Monoclinic YSc3Si6Ge6 from first principles

This crystal was modelled from YGe3 (Cmcm) by making a 2 + 2 superlattice of Ge and Si (001) planes, then replacing 75% of the Y by Sc in an ordered pattern.

Method
We optimised the atoms and lattice with plane-wave r2SCAN, keeping the symmetry. For comparison we relaxed it with PBEsol.

Computing times, on virtual CPUs of a shared AMD EPYC server
Method | k-points | One run
r2SCAN | 8×4×8 | 2.5 min on 2 CPUs
PBEsol | 8×4×8 | 2.8 min on 1 CPU
r2SCAN+SOC | 8×4×8 | 2.6 min on 8 CPUs
One run is the wall time to compute the 16-atom cell from scratch, at fixed geometry with those k-points, plus any analysis of its bands, orbitals and charges, which differs between methods.

The density of states is a broadened average over interpolated bands, and can be 20% or more from the value at the Fermi level itself. The k-mesh alone can make changes of about 3% in the density of states, so its trend here is hardly resolved.

Properties
Property | Method and value
Formation energy (eV/atom) | r2SCAN gives −0.358, PBEsol gives −0.454
Volume per atom (Å³) | r2SCAN gives 18.17, PBEsol gives 17.60
Bulk modulus (GPa) | r2SCAN gives 90, PBEsol gives 93
Density of states within 0.4 eV of E_F (states/eV per atom) | r2SCAN gives 0.33, PBEsol gives 0.36

It has no band gap in r2SCAN, and the states at the Fermi level are mainly Ge p, Sc d and Si p.

Stability
At 0 K, PBEsol finds no imaginary vibration at the zone centre. Its r2SCAN energy of mixing from Y2Si3Ge3 and Sc2Si3Ge3 in the C2/m structure is +10 meV/atom.

Structure
The crystal is monoclinic (Cm). Its primitive cell in POSCAR format:
YSc3Si6Ge6
1.0
-0.7249 3.7627 0
-0.0019 -0.0004 7.5505
10.2313 0.0199 -0.0025
Si Ge Sc Y
6 6 3 1
Direct
0.5317 0.1191 0.0634
0.4607 0.3729 0.9214
0.3131 0.1366 0.6262
0.6938 0.3615 0.3877
0.1946 0.1281 0.3892
0.8114 0.3691 0.6229
0.5355 0.6316 0.071
0.4538 0.8763 0.9076
0.314 0.6155 0.628
0.6884 0.8844 0.3769
0.1915 0.6238 0.383
0.8123 0.8808 0.6247
0.9165 0.13 0.8331
0.9169 0.6198 0.8339
0.083 0.8794 0.1659
0.0826 0.3712 0.1652